Relaxed structures: Hf3VCo4

Biaxial strain was applied to Hf3VCo4 in the (001) plane. Positive strain is tensile. Indices refer to the conventional cell of the ordered crystal (P4/mmm). The atoms and the rest of the lattice relaxed, so that the only stress is the imposed one.

Hf3VCo4 (P4/mmm), spin-polarized, relaxed in r2SCAN:
{"group": "P4/mmm", "cell": {"a": 3.117, "c": 12.29}, "sites": [["Co", "2h", 0.5, 0.5, 0.1298], ["Co", "2h", 0.5, 0.5, 0.3883], ["Hf", "1a", 0, 0, 0], ["Hf", "2g", 0, 0, 0.2613], ["V", "1b", 0, 0, 0.5]]}

Hf3VCo4 (P4/mmm), -2% biaxial strain in the (001) plane, spin-polarized, relaxed in PBEsol:
{"group": "P4/mmm", "cell": {"a": 3.008, "c": 12.532}, "sites": [["Co", "2h", 0.5, 0.5, 0.1296], ["Co", "2h", 0.5, 0.5, 0.3959], ["Hf", "1a", 0, 0, 0], ["Hf", "2g", 0, 0, 0.2595], ["V", "1b", 0, 0, 0.5]]}

Hf3VCo4 (P4/mmm), -2% biaxial strain in the (001) plane, spin-polarized, relaxed in r2SCAN (doubtful):
{"group": "P4/mmm", "cell": {"a": 3.054, "c": 12.496}, "sites": [["Co", "2h", 0.5, 0.5, 0.1299], ["Co", "2h", 0.5, 0.5, 0.3894], ["Hf", "1a", 0, 0, 0], ["Hf", "2g", 0, 0, 0.2607], ["V", "1b", 0, 0, 0.5]]}

Hf3VCo4 (P4/mmm), -1% biaxial strain in the (001) plane, spin-polarized, relaxed in PBEsol:
{"group": "P4/mmm", "cell": {"a": 3.039, "c": 12.32}, "sites": [["Co", "2h", 0.5, 0.5, 0.1302], ["Co", "2h", 0.5, 0.5, 0.3941], ["Hf", "1a", 0, 0, 0], ["Hf", "2g", 0, 0, 0.2601], ["V", "1b", 0, 0, 0.5]]}

Hf3VCo4 (P4/mmm), -1% biaxial strain in the (001) plane, spin-polarized, relaxed in r2SCAN (doubtful):
{"group": "P4/mmm", "cell": {"a": 3.085, "c": 12.391}, "sites": [["Co", "2h", 0.5, 0.5, 0.1299], ["Co", "2h", 0.5, 0.5, 0.3888], ["Hf", "1a", 0, 0, 0], ["Hf", "2g", 0, 0, 0.261], ["V", "1b", 0, 0, 0.5]]}

Hf3VCo4 (P4/mmm), +1% biaxial strain in the (001) plane, spin-polarized, relaxed in PBEsol:
{"group": "P4/mmm", "cell": {"a": 3.1, "c": 11.992}, "sites": [["Co", "2h", 0.5, 0.5, 0.1304], ["Co", "2h", 0.5, 0.5, 0.3912], ["Hf", "1a", 0, 0, 0], ["Hf", "2g", 0, 0, 0.2611], ["V", "1b", 0, 0, 0.5]]}

Hf3VCo4 (P4/mmm), +1% biaxial strain in the (001) plane, spin-polarized, relaxed in r2SCAN:
{"group": "P4/mmm", "cell": {"a": 3.148, "c": 12.198}, "sites": [["Co", "2h", 0.5, 0.5, 0.1297], ["Co", "2h", 0.5, 0.5, 0.3879], ["Hf", "1a", 0, 0, 0], ["Hf", "2g", 0, 0, 0.2615], ["V", "1b", 0, 0, 0.5]]}

Hf3VCo4 (P4/mmm), +2% biaxial strain in the (001) plane, spin-polarized, relaxed in PBEsol:
{"group": "P4/mmm", "cell": {"a": 3.131, "c": 11.855}, "sites": [["Co", "2h", 0.5, 0.5, 0.1303], ["Co", "2h", 0.5, 0.5, 0.391], ["Hf", "1a", 0, 0, 0], ["Hf", "2g", 0, 0, 0.2615], ["V", "1b", 0, 0, 0.5]]}

Hf3VCo4 (P4/mmm), +2% biaxial strain in the (001) plane, spin-polarized, relaxed in r2SCAN (doubtful):
{"group": "P4/mmm", "cell": {"a": 3.179, "c": 12.113}, "sites": [["Co", "2h", 0.5, 0.5, 0.1298], ["Co", "2h", 0.5, 0.5, 0.3876], ["Hf", "1a", 0, 0, 0], ["Hf", "2g", 0, 0, 0.2616], ["V", "1b", 0, 0, 0.5]]}

Hf3VCo4 (P4/mmm), +2% biaxial strain in the (001) plane, other dimensions held, spin-polarized, relaxed in PBEsol:
{"group": "P4/mmm", "cell": {"a": 3.131, "c": 12.128}, "sites": [["Co", "2h", 0.5, 0.5, 0.1302], ["Co", "2h", 0.5, 0.5, 0.3904], ["Hf", "1a", 0, 0, 0], ["Hf", "2g", 0, 0, 0.2612], ["V", "1b", 0, 0, 0.5]]}

Hf3VCo4 (P4/mmm), +2% biaxial strain in the (001) plane, other dimensions held, spin-polarized, relaxed in r2SCAN:
{"group": "P4/mmm", "cell": {"a": 3.179, "c": 12.291}, "sites": [["Co", "2h", 0.5, 0.5, 0.1297], ["Co", "2h", 0.5, 0.5, 0.3877], ["Hf", "1a", 0, 0, 0], ["Hf", "2g", 0, 0, 0.2616], ["V", "1b", 0, 0, 0.5]]}
